Relaxed structures: CdSn2GeO4

Hydrostatic pressure was applied to CdSn2GeO4. The atoms and the lattice relaxed at each pressure.

CdSn2GeO4 (Cm), unstable to distortion according to a learned potential, relaxed in optB88-vdW (CP2K):
{"group": "Cm", "cell": {"a": 5.006, "b": 4.741, "c": 11.541, "beta": 98.99}, "sites": [["Cd", "2a", 0.4211, 0.5, 0.2706], ["Ge", "2a", 0.1874, 0, 0.7749], ["O", "2a", 0.053, 0, 0.4647], ["O", "2a", 0.3323, 0.5, 0.8231], ["O", "2a", 0.3514, 0, 0.95], ["O", "2a", 0.4559, 0, 0.2992], ["Sn", "2a", 0.2892, 0.5, 0.0028], ["Sn", "2a", 0.4928, 0, 0.4977]]}

CdSn2GeO4 (Cm), at 1.5 GPa, relaxed in rev-vdW-DF2 (VASP):
{"group": "Cm", "cell": {"a": 4.85, "b": 4.628, "c": 11.146, "beta": 98.99}, "sites": [["Cd", "2a", 0.4399, 0.5, 0.2665], ["Ge", "2a", 0.1824, 0, 0.768], ["O", "2a", 0.0486, 0, 0.4684], ["O", "2a", 0.3161, 0.5, 0.82], ["O", "2a", 0.3409, 0, 0.952], ["O", "2a", 0.4608, 0, 0.3016], ["Sn", "2a", 0.0049, 0.5, 0.5022], ["Sn", "2a", 0.2896, 0.5, 0.0044]]}

CdSn2GeO4 (Cm), at 1.5 GPa, relaxed in optB88-vdW (CP2K):
{"group": "Cm", "cell": {"a": 4.932, "b": 4.718, "c": 11.351, "beta": 98.83}, "sites": [["Cd", "2a", 0.4497, 0.5, 0.2685], ["Ge", "2a", 0.1703, 0, 0.7718], ["O", "2a", 0.0644, 0, 0.4664], ["O", "2a", 0.3088, 0.5, 0.8214], ["O", "2a", 0.3296, 0, 0.9515], ["O", "2a", 0.4744, 0, 0.299], ["Sn", "2a", 0.0128, 0.5, 0.5003], ["Sn", "2a", 0.2731, 0.5, 0.0042]]}

CdSn2GeO4 (Cm), at 3 GPa, relaxed in rev-vdW-DF2 (VASP):
{"group": "Cm", "cell": {"a": 4.803, "b": 4.607, "c": 11.023, "beta": 98.77}, "sites": [["Cd", "2a", 0.447, 0.5, 0.2655], ["Ge", "2a", 0.1813, 0, 0.7653], ["O", "2a", 0.0456, 0, 0.4699], ["O", "2a", 0.3111, 0.5, 0.8184], ["O", "2a", 0.3364, 0, 0.9524], ["O", "2a", 0.4635, 0, 0.3025], ["Sn", "2a", 0.0096, 0.5, 0.5044], ["Sn", "2a", 0.2885, 0.5, 0.0048]]}

CdSn2GeO4 (Cm), at 3 GPa, relaxed in optB88-vdW (CP2K):
{"group": "Cm", "cell": {"a": 4.89, "b": 4.691, "c": 11.2, "beta": 98.53}, "sites": [["Cd", "2a", 0.4544, 0.5, 0.2673], ["Ge", "2a", 0.1727, 0, 0.7692], ["O", "2a", 0.0593, 0, 0.4679], ["O", "2a", 0.3077, 0.5, 0.8201], ["O", "2a", 0.3283, 0, 0.9522], ["O", "2a", 0.4738, 0, 0.2992], ["Sn", "2a", 0.0132, 0.5, 0.5023], ["Sn", "2a", 0.2737, 0.5, 0.005]]}

CdSn2GeO4 (Cm), at 4.5 GPa, relaxed in rev-vdW-DF2 (VASP):
{"group": "Cm", "cell": {"a": 4.76, "b": 4.59, "c": 10.922, "beta": 98.55}, "sites": [["Cd", "2a", 0.4532, 0.5, 0.2646], ["Ge", "2a", 0.1802, 0, 0.7631], ["O", "2a", 0.0426, 0, 0.471], ["O", "2a", 0.3063, 0.5, 0.8173], ["O", "2a", 0.3319, 0, 0.9528], ["O", "2a", 0.4665, 0, 0.3031], ["Sn", "2a", 0.0153, 0.5, 0.506], ["Sn", "2a", 0.2871, 0.5, 0.0052]]}

CdSn2GeO4 (Cm), at 4.5 GPa, relaxed in optB88-vdW (CP2K):
{"group": "Cm", "cell": {"a": 4.852, "b": 4.668, "c": 11.059, "beta": 98.16}, "sites": [["Cd", "2a", 0.4624, 0.5, 0.2663], ["Ge", "2a", 0.173, 0, 0.7667], ["O", "2a", 0.0561, 0, 0.4698], ["O", "2a", 0.3041, 0.5, 0.8184], ["O", "2a", 0.3248, 0, 0.9527], ["O", "2a", 0.4756, 0, 0.2995], ["Sn", "2a", 0.0153, 0.5, 0.5043], ["Sn", "2a", 0.2716, 0.5, 0.0055]]}
